Relaxed structures: BiNbC2

In BiNbC2, every C atom was replaced by Si or Ge. Each began in the structure of BiNbC2, and the atoms and the lattice relaxed within its symmetry.

BiNbC2 (P63mc), unstable to distortion according to a learned potential, relaxed in LDA (VASP):
{"group": "P6_3mc", "cell": {"a": 3.434, "c": 14.387}, "sites": [["Bi", "2b", "1/3", "2/3", 0.4551], ["C", "2a", 0, 0, 0.034], ["C", "2b", "1/3", "2/3", 0.2102], ["Nb", "2a", 0, 0, 0.1766]]}

BiNbC2 (P63mc), unstable to distortion according to a learned potential, relaxed in r2SCAN+D3(BJ)-ATM (our DFT code):
{"group": "P6_3mc", "cell": {"a": 3.465, "c": 14.825}, "sites": [["Bi", "2b", "1/3", "2/3", 0.4589], ["C", "2a", 0, 0, 0.0351], ["C", "2b", "1/3", "2/3", 0.2068], ["Nb", "2a", 0, 0, 0.1752]]}

BiNbSi2 (P63mc), unstable to distortion according to a learned potential, relaxed in PBE+D3(BJ) (GPAW):
{"group": "P6_3mc", "cell": {"a": 3.897, "c": 15.588}, "sites": [["Bi", "2b", "1/3", "2/3", 0.4278], ["Nb", "2a", 0, 0, 0.179], ["Si", "2a", 0, 0, 0.0196], ["Si", "2b", "1/3", "2/3", 0.2496]]}

BiNbSi2 (P63mc), unstable to distortion according to a learned potential, relaxed in r2SCAN+D3(BJ)-ATM (our DFT code):
{"group": "P6_3mc", "cell": {"a": 3.999, "c": 15.285}, "sites": [["Bi", "2b", "1/3", "2/3", 0.43], ["Nb", "2a", 0, 0, 0.1816], ["Si", "2a", 0, 0, 0.018], ["Si", "2b", "1/3", "2/3", 0.2464]]}
